TiZr3SiGe (P-6m2)

TiZr3SiGe was derived from CoNi3SiGe (P-6m2; itself made from Ni2Si by substitution) by replacing Co by Ti, then replacing Ni by Zr.

VASP relaxed the cell in r2SCAN, with PBE PAW potentials (Si, Ti_sv, Ge_d, Zr_sv), a 500 eV cutoff, Gaussian smearing of 0.1 eV. That geometry also served for RPA@r2SCAN (VASP). A copy was also relaxed with PBEsol (VASP) and the machine-learned potential MACE-MPA-0.

Computing times, on virtual CPUs of a shared Intel Xeon server
Method | k-points | One run
r2SCAN (VASP) | 9×9×6 | not given
r2SCAN (GPAW) | 9×9×6 | 4.3 min on 4 CPUs
PBEsol (VASP) | 9×9×6 | not given
mBEEF (VASP) | 9×9×6 | not given
SCAN (VASP) | 9×9×6 | not given
RPA@r2SCAN (VASP) | n/a | not given
MACE-MPA-0 | n/a | under 1 s on 1 CPU
One run is the wall time to compute the 6-atom cell from scratch, at fixed geometry with those k-points, plus any analysis of its bands, orbitals and charges, which differs between methods. The RPA's time for a cell covers about twenty starts of its program, on the primitive cell and several k-meshes, which count as one run.

The RPA's numerical error is about 5 meV per atom in a crystal with a clear gap and 15 in one without, or at times three times that, so it doesn't resolve smaller differences. The density of states is a broadened average over interpolated bands, and can be 20% or more from the value at the Fermi level itself.

The crystal is hexagonal (P-6m2). Its primitive cell in fractional coordinates:
a, b, c = 4.709, 4.709, 5.699 Å; α, β, γ = 90°, 90°, 120°
Si 0.3333 0.6667 0.5
Ti 0.3333 0.6667 0
Zr 0.6667 0.3333 0.5
Zr 0 0 0.2462
Zr 0 0 0.7538
Ge 0.6667 0.3333 0

At 0 K, MACE-MPA-0 finds no imaginary vibration in a supercell of 48 atoms.

Property | r2SCAN | PBEsol | RPA@r2SCAN | MACE-MPA-0
Formation energy (eV/atom) | −0.611 | −0.644 | −0.580 | −0.542
Volume per atom (Å³) | 18.24 | 17.76 | n/a | 18.18
Bulk modulus (GPa) | n/a | n/a | n/a | 133
Density of states at E_F (states/eV per atom) | 0.26 | 0.36 | n/a | n/a

It has no band gap in r2SCAN, and the states at the Fermi level are mainly Zr d and Ti d.